Relaxed structures: Sc4Ru3In

One point defect at a time was put into Sc4Ru3In: Sc vacancy; Ru vacancy (site 2 of 3); In vacancy. The perfect cell has 32 atoms. Its lattice was held, and the atoms relaxed.

Sc4Ru3In (P4/mmm), relaxed in PBEsol:
{"group": "P4/mmm", "cell": {"a": 4.541, "c": 6.661}, "sites": [["In", "1d", 0.5, 0.5, 0.5], ["Ru", "1a", 0, 0, 0], ["Ru", "1b", 0, 0, 0.5], ["Ru", "1c", 0.5, 0.5, 0], ["Sc", "4i", 0, 0.5, 0.2299]]}

Sc4Ru3In (P4/mmm), relaxed in r2SCAN+rVV10:
{"group": "P4/mmm", "cell": {"a": 4.569, "c": 6.692}, "sites": [["In", "1d", 0.5, 0.5, 0.5], ["Ru", "1a", 0, 0, 0], ["Ru", "1b", 0, 0, 0.5], ["Ru", "1c", 0.5, 0.5, 0], ["Sc", "4i", 0, 0.5, 0.2297]]}

A neutral Sc vacancy in Sc4Ru3In (P4/mmm), 32-atom cell, relaxed in r2SCAN:
{"group": "Imm2", "cell": {"a": 9.167, "b": 9.167, "c": 13.441}, "sites": [["In", "4d", 0, 0.1671, 0.4618], ["In", "4d", 0, 0.2519, 0.0101], ["Ru", "4c", 0.2389, 0, 0.0017], ["Ru", "4c", 0.243, 0.5, 0.7499], ["Ru", "4c", 0.2444, 0.5, 0.0045], ["Ru", "4c", 0.2478, 0, 0.7538], ["Ru", "4d", 0, 0.25, 0.7514], ["Ru", "4d", 0, 0.2532, 0.2541], ["Sc", "2a", 0, 0, 0.157], ["Sc", "2a", 0, 0, 0.645], ["Sc", "2a", 0, 0, 0.8714], ["Sc", "2b", 0, 0.5, 0.1446], ["Sc", "2b", 0, 0.5, 0.3781], ["Sc", "2b", 0, 0.5, 0.6245], ["Sc", "2b", 0, 0.5, 0.8636], ["Sc", "8e", 0.2383, 0.2502, 0.6306], ["Sc", "8e", 0.2443, 0.2488, 0.8636]]}

A neutral Sc vacancy in Sc4Ru3In (P4/mmm), 32-atom cell, relaxed in PBEsol:
{"group": "Imm2", "cell": {"a": 9.083, "b": 9.083, "c": 13.323}, "sites": [["In", "4d", 0, 0.1659, 0.4611], ["In", "4d", 0, 0.2521, 0.01], ["Ru", "4c", 0.2385, 0, 0.002], ["Ru", "4c", 0.2434, 0.5, 0.0048], ["Ru", "4c", 0.2435, 0.5, 0.7503], ["Ru", "4c", 0.2481, 0, 0.7537], ["Ru", "4d", 0, 0.2503, 0.7513], ["Ru", "4d", 0, 0.2532, 0.2543], ["Sc", "2a", 0, 0, 0.1563], ["Sc", "2a", 0, 0, 0.645], ["Sc", "2a", 0, 0, 0.8717], ["Sc", "2b", 0, 0.5, 0.1445], ["Sc", "2b", 0, 0.5, 0.3785], ["Sc", "2b", 0, 0.5, 0.6239], ["Sc", "2b", 0, 0.5, 0.8639], ["Sc", "8e", 0.2383, 0.2503, 0.6303], ["Sc", "8e", 0.2441, 0.2487, 0.8638]]}

A neutral Ru vacancy (site 2 of 3) in Sc4Ru3In (P4/mmm), 32-atom cell, relaxed in r2SCAN:
{"group": "I4/mmm", "cell": {"a": 9.167, "c": 13.441}, "sites": [["In", "8h", 0.2427, 0.2427, 0.5], ["Ru", "2b", 0, 0, 0.5], ["Ru", "4c", 0, 0.5, 0], ["Ru", "4d", 0, 0.5, 0.25], ["Ru", "4e", 0, 0, 0.2485], ["Ru", "8f", 0.25, 0.25, 0.25], ["Sc", "16n", 0, 0.2489, 0.3634], ["Sc", "16n", 0, 0.2537, 0.136]]}

A neutral Ru vacancy (site 2 of 3) in Sc4Ru3In (P4/mmm), 32-atom cell, relaxed in PBEsol:
{"group": "I4/mmm", "cell": {"a": 9.083, "c": 13.323}, "sites": [["In", "8h", 0.2426, 0.2426, 0.5], ["Ru", "2b", 0, 0, 0.5], ["Ru", "4c", 0, 0.5, 0], ["Ru", "4d", 0, 0.5, 0.25], ["Ru", "4e", 0, 0, 0.2489], ["Ru", "8f", 0.25, 0.25, 0.25], ["Sc", "16n", 0, 0.2491, 0.3633], ["Sc", "16n", 0, 0.2531, 0.1351]]}

A neutral In vacancy in Sc4Ru3In (P4/mmm), 32-atom cell, relaxed in r2SCAN:
{"group": "I4/mmm", "cell": {"a": 9.167, "c": 13.441}, "sites": [["In", "2a", 0, 0, 0], ["In", "4c", 0, 0.5, 0], ["Ru", "4d", 0, 0.5, 0.25], ["Ru", "4e", 0, 0, 0.2492], ["Ru", "8f", 0.25, 0.25, 0.25], ["Ru", "8h", 0.245, 0.245, 0], ["Sc", "16n", 0, 0.2405, 0.3719], ["Sc", "16n", 0, 0.2525, 0.1385]]}

A neutral In vacancy in Sc4Ru3In (P4/mmm), 32-atom cell, relaxed in PBEsol:
{"group": "I4/mmm", "cell": {"a": 9.083, "c": 13.323}, "sites": [["In", "2a", 0, 0, 0], ["In", "4c", 0, 0.5, 0], ["Ru", "4d", 0, 0.5, 0.25], ["Ru", "4e", 0, 0, 0.2489], ["Ru", "8f", 0.25, 0.25, 0.25], ["Ru", "8h", 0.2448, 0.2448, 0], ["Sc", "16n", 0, 0.2403, 0.3724], ["Sc", "16n", 0, 0.2525, 0.1383]]}

A neutral In vacancy in Sc4Ru3In (P4/mmm), 32-atom cell, relaxed in r2SCAN+rVV10:
{"group": "I4/mmm", "cell": {"a": 9.138, "c": 13.385}, "sites": [["In", "2a", 0, 0, 0], ["In", "4c", 0, 0.5, 0], ["Ru", "4d", 0, 0.5, 0.25], ["Ru", "4e", 0, 0, 0.2489], ["Ru", "8f", 0.25, 0.25, 0.25], ["Ru", "8h", 0.2449, 0.2449, 0], ["Sc", "16n", 0, 0.2402, 0.3723], ["Sc", "16n", 0, 0.2525, 0.1383]]}
